Relaxed structures: PdIrTe3

Films of PdIrTe3 were cut with (010) or (110) faces. Each has the bulk's composition, and bare surfaces. Indices refer to the conventional cell of the ordered crystal (Cmc21). The in-plane lattice was held at the bulk's, and all atoms relaxed.

PdIrTe3 (Cmc21), relaxed in PBEsol (VASP):
{"group": "Cmc2_1", "cell": {"a": 4.057, "b": 20.719, "c": 5.431}, "sites": [["Ir", "4a", 0, 0.3253, 0.5097], ["Pd", "4a", 0, 0.017, 0.499], ["Te", "4a", 0, 0.1276, 0.7471], ["Te", "4a", 0, 0.2118, 0.2949], ["Te", "4a", 0, 0.4442, 0.7041]]}

PdIrTe3 (Cmc21), relaxed in BEEF-vdW (VASP):
{"group": "Cmc2_1", "cell": {"a": 4.112, "b": 21.216, "c": 5.578}, "sites": [["Ir", "4a", 0, 0.3249, 0.9895], ["Pd", "4a", 0, 0.0175, 0.0016], ["Te", "4a", 0, 0.129, 0.7519], ["Te", "4a", 0, 0.2117, 0.2031], ["Te", "4a", 0, 0.4437, 0.7991]]}

The (010) surface of PdIrTe3 (Cmc21), 10.4 Å film, relaxed in r2SCAN (VASP):
10
Lattice="5.5134 0 0 0 4.0575 0 0 0 21.7757" pbc="T T F"
Te 1.345 2.029 6.349
Ir 2.65 0 7.447
Te 4.246 2.029 7.976
Te 1.541 0 9.765
Pd 5.353 2.029 10.452
Pd 2.596 2.029 11.324
Te 4.298 0 12.011
Te 1.489 2.029 13.8
Ir 5.406 0 14.329
Te 4.102 2.029 15.427

The (010) surface of PdIrTe3 (Cmc21), 10.4 Å film, relaxed in PBEsol (VASP):
10
Lattice="5.4309 0 0 0 4.0574 0 0 0 21.7757" pbc="T T F"
Te 1.327 2.029 6.393
Ir 2.617 0 7.472
Te 4.19 2.029 8.021
Te 1.509 0 9.78
Pd 5.265 2.029 10.47
Pd 2.55 2.029 11.305
Te 4.225 0 11.996
Te 1.475 2.029 13.755
Ir 5.332 0 14.304
Te 4.043 2.029 15.383

The (010) surface of PdIrTe3 (Cmc21), 10.4 Å film, relaxed in BEEF-vdW (VASP):
10
Lattice="5.5795 0 0 0 4.1124 0 0 0 21.7757" pbc="T T F"
Te 1.355 2.056 6.276
Ir 2.674 0 7.379
Te 4.284 2.056 7.935
Te 1.577 0 9.742
Pd 5.426 2.056 10.449
Pd 2.636 2.056 11.326
Te 4.367 0 12.034
Te 1.495 2.056 13.841
Ir 5.464 0 14.397
Te 4.145 2.056 15.5

The (110) surface of PdIrTe3 (Cmc21), 8.0 Å film, relaxed in r2SCAN (VASP):
20
Lattice="5.5134 0 0 0 10.6795 0 0 0 20.5192" pbc="T T F"
Te 4.453 10.005 6.673
Te 1.035 5.424 7.302
Ir 5.424 7.76 7.431
Te 4.303 3.569 7.606
Pd 5.383 1.272 8.369
Pd 2.78 0.381 8.505
Te 1.439 8.924 9.026
Te 3.838 7.164 9.262
Ir 2.702 4.797 9.398
Te 1.67 2.379 9.806
Te 4.427 10.666 10.713
Ir 5.458 8.249 11.121
Te 1.082 5.881 11.258
Te 4.196 4.121 11.493
Pd 0.023 1.985 12.014
Pd 2.627 1.094 12.15
Te 1.546 9.476 12.913
Ir 2.667 5.285 13.088
Te 3.792 7.622 13.217
Te 1.696 3.041 13.846

The (110) surface of PdIrTe3 (Cmc21), 8.0 Å film, relaxed in PBEsol (VASP):
20
Lattice="5.4309 0 0 0 10.5564 0 0 0 20.5192" pbc="T T F"
Te 4.375 9.849 6.647
Te 1.035 5.292 7.328
Ir 5.336 7.599 7.4
Te 4.219 3.42 7.686
Pd 5.395 1.137 8.321
Pd 2.758 0.41 8.475
Te 1.389 8.855 8.97
Te 3.77 7.069 9.262
Ir 2.651 4.713 9.438
Te 1.605 2.334 9.849
Te 4.321 0.005 10.67
Ir 5.366 8.182 11.081
Te 1.055 5.827 11.257
Te 4.105 4.04 11.549
Pd 0.043 1.929 12.044
Pd 2.68 1.202 12.198
Te 1.504 9.475 12.833
Ir 2.62 5.296 13.119
Te 3.75 7.603 13.192
Te 1.66 3.047 13.872

The (110) surface of PdIrTe3 (Cmc21), 8.0 Å film, relaxed in BEEF-vdW (VASP):
20
Lattice="5.5795 0 0 0 10.8031 0 0 0 20.5192" pbc="T T F"
Te 4.51 10.092 6.579
Te 1.045 5.466 7.262
Ir 5.484 7.826 7.385
Te 4.345 3.582 7.589
Pd 5.502 1.241 8.285
Pd 2.815 0.414 8.421
Te 1.433 9.045 8.997
Te 3.886 7.248 9.259
Ir 2.734 4.838 9.388
Te 1.67 2.399 9.815
Te 4.46 10.797 10.705
Ir 5.523 8.358 11.131
Te 1.096 5.948 11.261
Te 4.223 4.152 11.522
Pd 0.025 1.98 12.098
Pd 2.712 1.153 12.234
Te 1.555 9.615 12.93
Ir 2.694 5.37 13.135
Te 3.835 7.731 13.257
Te 1.72 3.105 13.94
